Sc6Te4S (C2/m)

Sc6Te4S was built from Sc6S5 (C2/m) by replacing 80% of the S by Te in an ordered pattern.

The DFT code relaxed the cell in r2SCAN, with the DFT code's soft PAW datasets, plane waves to 500 eV, Gaussian smearing of 0.1 eV. A copy was also relaxed with PBEsol and the machine-learned potential PET-OMat-S.

Computing times, on virtual CPUs of a shared AMD EPYC server
Method | k-points | One run
r2SCAN | 6×6×5 | 92 s on 1 CPU
PBEsol | 6×6×5 | 64 s on 1 CPU
r2SCAN+SOC | 6×6×5 | 62 s on 4 CPUs
PET-OMat-S | n/a | under 1 s on 1 CPU
One run is the wall time to compute the 11-atom cell from scratch, at fixed geometry with those k-points, plus any analysis of its bands, orbitals and charges, which differs between methods.

The formation energy's elemental references include the S8 molecule. The density of states is a broadened average over interpolated bands, and can be 20% or more from the value at the Fermi level itself.

Monoclinic, C2/m (No. 12), with a = 7.080 Å, b = 11.991 Å, c = 6.971 Å, β = 110.9°
S 2a (0, 0, 0)
Te 4g (0, 0.3331, 0), 4h (0, 0.1814, 1/2)
Sc 4i (0.202, 0, 0.775), 8j (0.226, 0.1417, 0.230)

At 0 K, PBEsol finds no imaginary vibration at the zone centre.

Property | r2SCAN | PBEsol | PET-OMat-S
Formation energy (eV/atom) | −1.271 | −1.170 | −1.095
Volume per atom (Å³) | 25.12 | 24.09 | 24.93
Bulk modulus (GPa) | 58 | 59 | 52
Density of states within 0.4 eV of E_F (states/eV per atom) | 0.53 | 0.56 | n/a
Shear modulus (GPa) | 30 | 29 | 28
Debye temperature from elasticity (K) | 282 | 272 | 273

It has no band gap in r2SCAN, and the states at the Fermi level are mainly Sc d.